Relaxed structures: PtCuAl4

In PtCuAl4, every Pt atom was replaced by Ni, Rh or Ag. Each began in the structure of PtCuAl4, and the atoms and the lattice relaxed within its symmetry.

PtCuAl4 (P4/mmm), unstable to distortion according to a learned potential, relaxed in LDA (SIESTA):
{"group": "P4/mmm", "cell": {"a": 4.177, "c": 5.662}, "sites": [["Al", "4i", 0, 0.5, 0.2441], ["Cu", "1a", 0, 0, 0], ["Pt", "1b", 0, 0, 0.5]]}

NiCuAl4 (P4/mmm), unstable to distortion according to a learned potential, relaxed in LDA (SIESTA):
{"group": "P4/mmm", "cell": {"a": 4.061, "c": 5.461}, "sites": [["Al", "4i", 0, 0.5, 0.2568], ["Cu", "1a", 0, 0, 0], ["Ni", "1b", 0, 0, 0.5]]}

RhCuAl4 (P4/mmm), unstable to distortion according to a learned potential, relaxed in PBEsol (VASP):
{"group": "P4/mmm", "cell": {"a": 4.246, "c": 5.441}, "sites": [["Al", "4i", 0, 0.5, 0.2501], ["Cu", "1a", 0, 0, 0], ["Rh", "1b", 0, 0, 0.5]]}

RhCuAl4 (P4/mmm), unstable to distortion according to a learned potential, relaxed in LDA (SIESTA):
{"group": "P4/mmm", "cell": {"a": 4.231, "c": 5.401}, "sites": [["Al", "4i", 0, 0.5, 0.2495], ["Cu", "1a", 0, 0, 0], ["Rh", "1b", 0, 0, 0.5]]}

AgCuAl4 (P4/mmm), unstable to distortion according to a learned potential, relaxed in PBEsol (VASP):
{"group": "P4/mmm", "cell": {"a": 4.122, "c": 6.111}, "sites": [["Ag", "1b", 0, 0, 0.5], ["Al", "4i", 0, 0.5, 0.2305], ["Cu", "1a", 0, 0, 0]]}

AgCuAl4 (P4/mmm), unstable to distortion according to a learned potential, relaxed in r2SCAN (GPAW):
{"group": "P4/mmm", "cell": {"a": 4.121, "c": 6.171}, "sites": [["Ag", "1b", 0, 0, 0.5], ["Al", "4i", 0, 0.5, 0.2287], ["Cu", "1a", 0, 0, 0]]}

AgCuAl4 (P4/mmm), unstable to distortion according to a learned potential, relaxed in LDA (SIESTA):
{"group": "P4/mmm", "cell": {"a": 4.09, "c": 6.108}, "sites": [["Ag", "1b", 0, 0, 0.5], ["Al", "4i", 0, 0.5, 0.2297], ["Cu", "1a", 0, 0, 0]]}

NiCuAl4 (P4/mmm), held on the lattice of PtCuAl4, relaxed in PBEsol (VASP):
{"group": "P4/mmm", "cell": {"a": 4.189, "c": 5.7}, "sites": [["Al", "4i", 0, 0.5, 0.2583], ["Cu", "1a", 0, 0, 0], ["Ni", "1b", 0, 0, 0.5]]}

NiCuAl4 (P4/mmm), held on the lattice of PtCuAl4, relaxed in LDA (SIESTA):
{"group": "P4/mmm", "cell": {"a": 4.177, "c": 5.662}, "sites": [["Al", "4i", 0, 0.5, 0.2587], ["Cu", "1a", 0, 0, 0], ["Ni", "1b", 0, 0, 0.5]]}
